Crystal record: BaVN2O8 (C2/m)

The starting structure is that of BaSnP2O8 (C2/m), with Sn replaced by V, and P replaced by N.

Method
VASP relaxed the atoms and the lattice in PBE+U, with PBE PAW potentials (N, O, V_pv, Ba_sv_GW), a 520 eV cutoff, Gaussian smearing of 0.05 eV, U = 3.25 eV on V d and 6×6×3 k-points along the computed cell's own vectors. r2SCAN was run once at that geometry, with no U, from the same starting spins. The spins are collinear and spin–orbit coupling is left out, so no moment has an orbital part. An atom's moment is the part within a sphere round it, so the atoms' moments needn't add up to the cell's. In a test, such moments on V to Ni lay typically 0.2 to 0.4 μB from measured ordered moments. In a test, a search of spin orders like the one below ended with antiparallel spins for three in four known antiferromagnets, and with parallel ones for seven in eight ferromagnets.

Computing times, on virtual CPUs of a shared Intel Xeon server
Method | k-points | Work | Runs | Total CPU time
PBE+U (VASP) | 6×6×3 | 1 cell of 12 atoms, relaxed | 8 | 3.1 h
r2SCAN (VASP) | 6×6×3 | 1 cell of 12 atoms, fixed geometry | 1 | 15 min
A total includes any relaxation, mostly from another method's geometry, and further runs for band edges, spin states, other properties or references, whose cells and meshes can differ.

A machine-learned potential finds that the relaxed structure, once disturbed, distorts and gains about 167 meV per atom or more. The PBE+U formation energy is against the pure elements, each relaxed by the same method but with no U on V. It includes the fitted corrections of Wang et al. (2021) that the Materials Project uses: −0.687 eV for each O and −1.700 eV for each V. In a test on known compounds, such values lay typically 0.05 eV per atom from measured enthalpies, and over 0.18 in one case of ten. It doesn't show whether the crystal is stable against other compounds.

Structure
The crystal is monoclinic (C2/m). Its 12-atom cell in extended XYZ format, in Å:
12
Lattice="3.8809 -2.4826 -0.0912 3.8809 2.4826 -0.0912 -0.7287 0 7.6077" pbc="T T T"
N 2.37 0 5.222
N 4.663 0 2.203
O 3.257 1.144 5.131
O 3.257 -1.144 5.131
O 3.776 -1.144 2.294
O 3.776 1.144 2.294
O 1.546 0 4.161
O 5.487 0 3.265
O 1.825 0 6.432
O 5.208 0 0.993
V -0.364 0 3.804
Ba 0 0 0

Spin moments in μB, in the same order of atoms:
PBE+U: 0.02 0.02 −0.03 −0.03 −0.03 −0.03 −0.02 −0.02 0.00 0.00 1.07 0.00
r2SCAN: 0.03 0.03 −0.03 −0.03 −0.03 −0.03 −0.02 −0.02 0.00 0.00 1.04 0.00

Results
Property | Method and value
Net spin moment of the 12-atom cell | PBE+U gives 1.00 μB, r2SCAN gives 0.99 μB
Formation energy | PBE+U gives −1.404 eV/atom
Volume | PBE+U gives 12.19 Å³ per atom

In PBE+U the state given has parallel spins, and a gap at the computed k-points. Its spins started with sizes of 3 μB on V. The crystal was first relaxed from a start with parallel spins, and two other patterns of signs were then tried at that geometry. The first state is the one given. The nearest other had antiparallel spins that cancel, and lay within 1 meV per atom of V of it, above or below. So small a difference leaves the true order open. The relaxation kept the symmetry of the atoms and their starting spins. Any distortions of under 0.02 Å were then averaged out.